Relaxed structures: PbTiO3

In PbTiO3, every Ti atom was replaced by Zr or Hf. Each began in the structure of PbTiO3, and the atoms and the lattice relaxed within its symmetry.

PbHfO3 (Pm-3m), held on the lattice of PbTiO3, relaxed in PBEsol (ABINIT):
{"group": "Pm-3m", "cell": {"a": 3.918}, "sites": [["Hf", "1b", 0.5, 0.5, 0.5], ["O", "3c", 0, 0.5, 0.5], ["Pb", "1a", 0, 0, 0]]}
